Relaxed structures: MnAlF5

In MnAlF5, the spins of the Mn atoms were started parallel, alternating in sign from one plane of Mn to the next, or absent. The atoms, the lattice and the sizes of the moments relaxed in each state.

MnAlF5 (Cmcm), spins ferromagnetic, relaxed in PBEsol (GPAW):
{"group": "Cmcm", "cell": {"a": 3.616, "b": 9.919, "c": 9.558}, "sites": [["Al", "4c", 0, 0.2051, 0.25], ["F", "4c", 0, 0.307, 0.75], ["F", "8f", 0, 0.0722, 0.1146], ["F", "8f", 0, 0.3307, 0.1159], ["Mn", "4b", 0, 0.5, 0]]}

MnAlF5 (started in Cmcm), spins alternating (001) planes, relaxed in PBEsol (GPAW):
{"group": "C2/m", "cell": {"a": 9.914, "b": 3.616, "c": 9.566, "beta": 90.0}, "sites": [["Al", "4i", 0.2051, 0, 0.7501], ["F", "4i", 0.072, 0, 0.8853], ["F", "4i", 0.0723, 0, 0.6145], ["F", "4i", 0.1691, 0.5, 0.3838], ["F", "4i", 0.1694, 0.5, 0.1158], ["F", "4i", 0.193, 0.5, 0.7501], ["Mn", "2b", 0, 0.5, 0], ["Mn", "2d", 0, 0.5, 0.5]]}

MnAlF5 (Cmcm), no spin, relaxed in PBEsol (GPAW):
{"group": "Cmcm", "cell": {"a": 3.469, "b": 9.742, "c": 9.199}, "sites": [["Al", "4c", 0, 0.2057, 0.25], ["F", "4c", 0, 0.3078, 0.75], ["F", "8f", 0, 0.0661, 0.1077], ["F", "8f", 0, 0.3316, 0.1095], ["Mn", "4b", 0, 0.5, 0]]}
